Computed properties of Zr2GeO6 (Immm)

Zr2GeO6 was derived from Zr2TiO6 (Immm; itself made from ZrO2 by substitution) by replacing Ti by Ge.

Method
PBEsol: plane-wave DFT (VASP), gave the structure
SevenNet-l3i5: machine-learned potential, relaxed for itself

Computing times, on virtual CPUs of a shared server
Method | k-points | One run
PBEsol (VASP) | 9×9×9 | 3.2 min on 2 CPUs
SevenNet-l3i5 | n/a | under 1 s on 1 CPU
One run is the wall time to compute the 9-atom cell from scratch, at fixed geometry with those k-points, plus any analysis of its bands, orbitals and charges, which differs between methods.

A machine-learned potential finds that this structure, once disturbed, distorts and gains at least 294 meV per atom. In PBEsol, the conduction edge lies off the points of symmetry and was only roughly located, which at times puts the electron mass 10% or more off.

Structure
data_Zr2GeO6
_symmetry_space_group_name_H-M 'Immm'
_symmetry_Int_Tables_number 71
_cell_length_a 3.521
_cell_length_b 4.993
_cell_length_c 10.564
_cell_angle_alpha 90
_cell_angle_beta 90
_cell_angle_gamma 90
loop_
_atom_site_label
_atom_site_fract_x
_atom_site_fract_y
_atom_site_fract_z
O1 0 0.2425 0.3392
O2 0 0.263 0
Ge1 0 0 0.5
Zr1 0 0 0.165

Zr has 8 O at 2.18 to 2.20 Å; Ge has 8 O at 2.09 to 2.12 Å.

Properties
Property | PBEsol | SevenNet-l3i5
Band gap (eV) | 0.77 | n/a
Formation energy (eV/atom) | −2.667 | −2.493
Volume per atom (Å³) | 10.32 | 10.77
Harmonic-mean electron mass (m_e) | 0.515 | n/a

In PBEsol the gap is indirect; the valence edge is mainly O p; the conduction edge is mainly Zr d, Ge s and O p.

Stability
At 0 K, SevenNet-l3i5 finds it unstable, with imaginary vibration at the zone centre (down to 244i cm⁻¹).